V6NiGe (Pm-3)

This crystal was derived from V6NiSi (Pm-3; itself made from V3Si by substitution) by replacing Si by Ge.

PBEsol: plane-wave DFT (VASP), gave the structure
SevenNet-l3i5: machine-learned potential, relaxed for itself
r2SCAN: meta-GGA DFT (VASP), at the PBEsol geometry

Computing times, on virtual CPUs of a shared Intel Xeon server
Method | k-points | One run
PBEsol (VASP) | 8×8×8 | 3 min on 2 CPUs
r2SCAN (VASP) | 8×8×8 | 10 min on 2 CPUs
SevenNet-l3i5 | n/a | under 1 s on 1 CPU
One run is the wall time to compute the 8-atom cell from scratch, at fixed geometry with those k-points, plus any analysis of its bands, orbitals and charges, which differs between methods.

The density of states is a broadened average over interpolated bands, and can be 20% or more from the value at the Fermi level itself. The spins were started parallel, and another order may lie lower.

The crystal is cubic (Pm-3). Its primitive cell in JSON:
{"lattice_angstrom": [[0.0, -4.6618, 0.0], [4.6618, 0.0, 0.0], [0.0, 0.0, 4.6618]], "species": ["Ge", "V", "V", "V", "V", "V", "V", "Ni"], "fractional": [[0.5, 0.5, 0.5], [0.0, 0.2443, 0.5], [0.0, 0.7557, 0.5], [0.5, 0.0, 0.2443], [0.5, 0.0, 0.7557], [0.2443, 0.5, 0.0], [0.7557, 0.5, 0.0], [0.0, 0.0, 0.0]]}

Property | PBEsol | SevenNet-l3i5 | r2SCAN
Formation energy (eV/atom) | −0.241 | −0.243 | n/a
Spin moment per atom (μB) | 0.21 | n/a | 0.39
Volume per atom (Å³) | 12.66 | 13.17 | n/a
Bulk modulus (GPa) | n/a | 182 | n/a
Density of states at E_F (states/eV per atom) | 1.62 | n/a | 1.02

It has no band gap in PBEsol, and the states at the Fermi level are mainly V d. Local-orbital LDA in the program CP2K disagrees on the spin moment per atom, giving 0.00 μB.

At 0 K, SevenNet-l3i5 finds no imaginary vibration in a supercell of 64 atoms.